Relaxed structures: Cd2Zn2S3Se

In Cd2Zn2S3Se, one Cd atom in 8 (site 1 of 2) was replaced by In or Sb. All runs used one cell of 32 atoms, in which the atoms and the lattice relaxed.

Cd2Zn2S3Se (R3m), relaxed in r2SCAN+rVV10:
{"group": "R3m", "cell": {"a": 4.002, "c": 39.627}, "sites": [["Cd", "3a", 0, 0, 0.7516], ["Cd", "3a", 0, 0, 0.9969], ["S", "3a", 0, 0, 0.4424], ["S", "3a", 0, 0, 0.6881], ["S", "3a", 0, 0, 0.9331], ["Se", "3a", 0, 0, 0.1878], ["Zn", "3a", 0, 0, 0.2494], ["Zn", "3a", 0, 0, 0.5007]]}

In substituting for Cd (site 1 of 2) in Cd2Zn2S3Se (R3m), 1 in 8, relaxed in r2SCAN:
{"group": "R3m", "cell": {"a": 8.06, "c": 40.075}, "sites": [["Cd", "3a", 0, 0, 0.7517], ["Cd", "9b", 0.1671, 0.3343, 0.0859], ["Cd", "9b", 0.1676, 0.3352, 0.3298], ["In", "3a", 0, 0, 0.9969], ["S", "3a", 0, 0, 0.443], ["S", "3a", 0, 0, 0.6882], ["S", "3a", 0, 0, 0.9319], ["S", "9b", 0, 0.5, 0.933], ["S", "9b", 0.0006, 0.5003, 0.4426], ["S", "9b", 0.1675, 0.335, 0.022], ["Se", "3a", 0, 0, 0.1877], ["Se", "9b", 0.0001, 0.5, 0.1877], ["Zn", "3a", 0, 0, 0.249], ["Zn", "3a", 0, 0, 0.5009], ["Zn", "9b", 0.0001, 0.5001, 0.5007], ["Zn", "9b", 0.0025, 0.5013, 0.2488]]}

In substituting for Cd (site 1 of 2) in Cd2Zn2S3Se (R3m), 1 in 8, relaxed in PBEsol:
{"group": "R3m", "cell": {"a": 8.014, "c": 39.634}, "sites": [["Cd", "3a", 0, 0, 0.7517], ["Cd", "9b", 0.167, 0.334, 0.0858], ["Cd", "9b", 0.1681, 0.3362, 0.3297], ["In", "3a", 0, 0, 0.9974], ["S", "3a", 0, 0, 0.4426], ["S", "3a", 0, 0, 0.6881], ["S", "3a", 0, 0, 0.9325], ["S", "9b", 0.0001, 0.5001, 0.933], ["S", "9b", 0.0006, 0.5003, 0.4422], ["S", "9b", 0.1683, 0.3365, 0.0217], ["Se", "3a", 0, 0, 0.1877], ["Se", "9b", 0.1668, 0.3337, 0.5211], ["Zn", "3a", 0, 0, 0.2494], ["Zn", "3a", 0, 0, 0.5009], ["Zn", "9b", 0.0031, 0.5015, 0.2493], ["Zn", "9b", 0.1667, 0.3333, 0.834]]}

In substituting for Cd (site 1 of 2) in Cd2Zn2S3Se (R3m), 1 in 8, relaxed in r2SCAN+rVV10:
{"group": "R3m", "cell": {"a": 8.018, "c": 39.929}, "sites": [["Cd", "3a", 0, 0, 0.2484], ["Cd", "9b", 0.001, 0.5005, 0.2475], ["Cd", "9b", 0.0019, 0.5009, 0.0037], ["In", "3a", 0, 0, 0.0033], ["S", "3a", 0, 0, 0.0682], ["S", "3a", 0, 0, 0.3118], ["S", "3a", 0, 0, 0.5569], ["S", "9b", 0.0017, 0.5009, 0.3113], ["S", "9b", 0.1667, 0.3334, 0.4004], ["S", "9b", 0.167, 0.334, 0.8907], ["Se", "3a", 0, 0, 0.8122], ["Se", "9b", 0.1667, 0.3334, 0.1456], ["Zn", "3a", 0, 0, 0.4991], ["Zn", "3a", 0, 0, 0.751], ["Zn", "9b", 0.1667, 0.3335, 0.8326], ["Zn", "9b", 0.168, 0.336, 0.0845]]}

Sb substituting for Cd (site 1 of 2) in Cd2Zn2S3Se (R3m), 1 in 8, spin-polarized, relaxed in r2SCAN (doubtful: the cell's symmetry or starting geometry may have kept it from a lower structure):
{"group": "R3m", "cell": {"a": 8.026, "c": 40.527}, "sites": [["Cd", "3a", 0, 0, 0.2482], ["Cd", "9b", 0.0006, 0.5003, 0.0027], ["Cd", "9b", 0.1667, 0.3335, 0.58], ["S", "3a", 0, 0, 0.0767], ["S", "3a", 0, 0, 0.3111], ["S", "3a", 0, 0, 0.5569], ["S", "9b", 0.0004, 0.5002, 0.066], ["S", "9b", 0.004, 0.502, 0.3093], ["S", "9b", 0.1674, 0.3348, 0.8898], ["Sb", "3a", 0, 0, 0.0094], ["Se", "3a", 0, 0, 0.8114], ["Se", "9b", 0.1686, 0.3372, 0.1461], ["Zn", "3a", 0, 0, 0.5003], ["Zn", "3a", 0, 0, 0.7506], ["Zn", "9b", 0.1668, 0.3335, 0.8323], ["Zn", "9b", 0.1702, 0.3404, 0.0856]]}

Sb substituting for Cd (site 1 of 2) in Cd2Zn2S3Se (R3m), 1 in 8, spin-polarized, relaxed in PBEsol (doubtful: the cell's symmetry or starting geometry may have kept it from a lower structure):
{"group": "R3m", "cell": {"a": 7.982, "c": 40.124}, "sites": [["Cd", "3a", 0, 0, 0.7517], ["Cd", "9b", 0.0005, 0.5003, 0.7534], ["Cd", "9b", 0.1677, 0.3355, 0.3303], ["S", "3a", 0, 0, 0.4426], ["S", "3a", 0, 0, 0.6888], ["S", "3a", 0, 0, 0.9241], ["S", "9b", 0.0017, 0.5008, 0.4432], ["S", "9b", 0.1668, 0.3336, 0.2672], ["S", "9b", 0.1694, 0.3388, 0.0237], ["Sb", "3a", 0, 0, 0.9922], ["Se", "3a", 0, 0, 0.1885], ["Se", "9b", 0.0034, 0.5017, 0.1873], ["Zn", "3a", 0, 0, 0.2496], ["Zn", "3a", 0, 0, 0.4998], ["Zn", "9b", 0.0001, 0.5, 0.501], ["Zn", "9b", 0.0068, 0.5034, 0.2482]]}

Sb substituting for Cd (site 1 of 2) in Cd2Zn2S3Se (R3m), 1 in 8, spin-polarized, relaxed in r2SCAN+rVV10 (doubtful: the cell's symmetry or starting geometry may have kept it from a lower structure):
{"group": "R3m", "cell": {"a": 7.982, "c": 40.401}, "sites": [["Cd", "3a", 0, 0, 0.2483], ["Cd", "9b", 0.0004, 0.5002, 0.0028], ["Cd", "9b", 0.1671, 0.3342, 0.58], ["S", "3a", 0, 0, 0.0772], ["S", "3a", 0, 0, 0.311], ["S", "3a", 0, 0, 0.5571], ["S", "9b", 0.0003, 0.5002, 0.066], ["S", "9b", 0.0029, 0.5014, 0.3093], ["S", "9b", 0.1675, 0.3351, 0.8896], ["Sb", "3a", 0, 0, 0.0098], ["Se", "3a", 0, 0, 0.8113], ["Se", "9b", 0.1689, 0.3377, 0.146], ["Zn", "3a", 0, 0, 0.5005], ["Zn", "3a", 0, 0, 0.7506], ["Zn", "9b", 0.1668, 0.3337, 0.8321], ["Zn", "9b", 0.1704, 0.3408, 0.0856]]}
